Relaxed structures: Ti

One point defect at a time was put into pure Ti: Ti vacancy; H interstitial; C interstitial. The perfect cell has 36 atoms. Its lattice was held, and the atoms relaxed.

A neutral H interstitial in Ti (P63/mmc), 36-atom cell, relaxed in PBE (Quantum ESPRESSO):
{"group": "P-3m1", "cell": {"a": 8.816, "c": 9.298}, "sites": [["H", "1a", 0, 0, 0], ["Ti", "6i", 0.1106, 0.5553, 0.3742], ["Ti", "6i", 0.1108, 0.2217, 0.3748], ["Ti", "6i", 0.112, 0.556, 0.874], ["Ti", "6i", 0.1138, 0.2276, 0.8749], ["Ti", "6i", 0.2224, 0.4448, 0.624], ["Ti", "6i", 0.2229, 0.4457, 0.1257]]}

A neutral C interstitial in Ti (P63/mmc), 36-atom cell, relaxed in PBE (Quantum ESPRESSO):
{"group": "P-3m1", "cell": {"a": 8.816, "c": 9.298}, "sites": [["C", "1a", 0, 0, 0], ["Ti", "6i", 0.1103, 0.5552, 0.3749], ["Ti", "6i", 0.1111, 0.2222, 0.8692], ["Ti", "6i", 0.1115, 0.5558, 0.8741], ["Ti", "6i", 0.1122, 0.2245, 0.3756], ["Ti", "6i", 0.2233, 0.4467, 0.6246], ["Ti", "6i", 0.2234, 0.4467, 0.1281]]}
